Relaxed structures: Pt3Ge2

In Pt3Ge2, a fraction x of the Ge atoms was replaced by Si. Every composition used one cell of 10 atoms with 4 of these sites, and the atoms and the lattice relaxed.

Pt3Ge2 (Cmcm), relaxed in PBE (VASP):
{"group": "Cmcm", "cell": {"a": 3.547, "b": 12.28, "c": 7.648}, "sites": [["Ge", "4b", 0, 0.5, 0], ["Ge", "4c", 0, 0.2438, 0.25], ["Pt", "4c", 0, 0.0339, 0.25], ["Pt", "8f", 0, 0.1604, 0.5592]]}

Pt6SiGe3 (C2/m), relaxed in PBE (VASP):
{"group": "C2/m", "cell": {"a": 12.387, "b": 3.399, "c": 7.719, "beta": 90.28}, "sites": [["Ge", "2d", 0, 0.5, 0.5], ["Ge", "4i", 0.2427, 0, 0.2495], ["Pt", "4i", 0.034, 0, 0.2426], ["Pt", "4i", 0.1565, 0, 0.9441], ["Pt", "4i", 0.1584, 0, 0.5556], ["Si", "2b", 0, 0.5, 0]]}

Pt3SiGe (Cmcm), relaxed in PBE (VASP):
{"group": "Cmcm", "cell": {"a": 3.523, "b": 12.08, "c": 7.541}, "sites": [["Ge", "4b", 0, 0.5, 0], ["Pt", "4c", 0, 0.0408, 0.25], ["Pt", "8f", 0, 0.1651, 0.5629], ["Si", "4c", 0, 0.245, 0.25]]}

Pt6Si3Ge (C2/m), relaxed in PBE (VASP):
{"group": "C2/m", "cell": {"a": 12.203, "b": 3.392, "c": 7.575, "beta": 90.81}, "sites": [["Ge", "2b", 0, 0.5, 0], ["Pt", "4i", 0.041, 0, 0.7423], ["Pt", "4i", 0.1613, 0, 0.4388], ["Pt", "4i", 0.1637, 0, 0.0606], ["Si", "2d", 0, 0.5, 0.5], ["Si", "4i", 0.2434, 0, 0.7492]]}

Pt3Si2 (Cmcm), relaxed in PBE (VASP):
{"group": "Cmcm", "cell": {"a": 3.298, "b": 12.195, "c": 7.612}, "sites": [["Pt", "4c", 0, 0.0399, 0.25], ["Pt", "8f", 0, 0.1598, 0.5582], ["Si", "4b", 0, 0.5, 0], ["Si", "4c", 0, 0.2427, 0.25]]}
